Orthorhombic Pd4Ni2Si3 from first principles

The starting structure is that of Pd2Si (P-62m), with 1/3 of the Pd replaced by Ni in one ordered arrangement.

Method
PBEsol: plane-wave DFT, gave the structure
MACE-MPA-0: machine-learned potential, relaxed for itself
r2SCAN: meta-GGA DFT, relaxed for itself

Computing times, on virtual CPUs of a shared Intel Xeon (Granite Rapids) server
Method | k-points | One run
PBEsol | 9×6×6 | 92 s on 2 CPUs
r2SCAN | 9×6×6 | 56 s on 2 CPUs
MACE-MPA-0 | n/a | under 1 s on 1 CPU
One run is the wall time to compute the 9-atom cell from scratch, at fixed geometry with those k-points, plus any analysis of its bands, orbitals and charges, which differs between methods.

The density of states is a broadened average over interpolated bands, and can be 20% or more from the value at the Fermi level itself. The properties listed below are for a state with no moment on Ni.

Structure
{"space_group": "Amm2 (No. 38)", "abc_angstrom": [3.458, 10.613, 6.305], "angles": [90, 90, 90], "sites": [["Si", "4d", 0, 0.1698, 0.4922], ["Si", "2b", 0.5, 0, 0.0099], ["Ni", "4d", 0, 0.1284, 0.1282], ["Pd", "2a", 0, 0, 0.7405], ["Pd", "4e", 0.5, 0.2948, 0.3098], ["Pd", "2b", 0.5, 0, 0.3893]]}

Stability
At 0 K, PBEsol finds no imaginary vibration at the zone centre.

Properties
Property | PBEsol | MACE-MPA-0 | r2SCAN
Formation energy (eV/atom) | −0.710 | −0.639 | −0.630
Volume per atom (Å³) | 12.85 | 13.32 | 13.03
Bulk modulus (GPa) | 207 | 169 | n/a
Density of states at E_F (states/eV per atom) | 0.23 | n/a | 0.22
Shear modulus (GPa) | 65 | 58 | n/a
Highest phonon at Γ (cm⁻¹) | 388 | 368 | n/a

It has no band gap in PBEsol.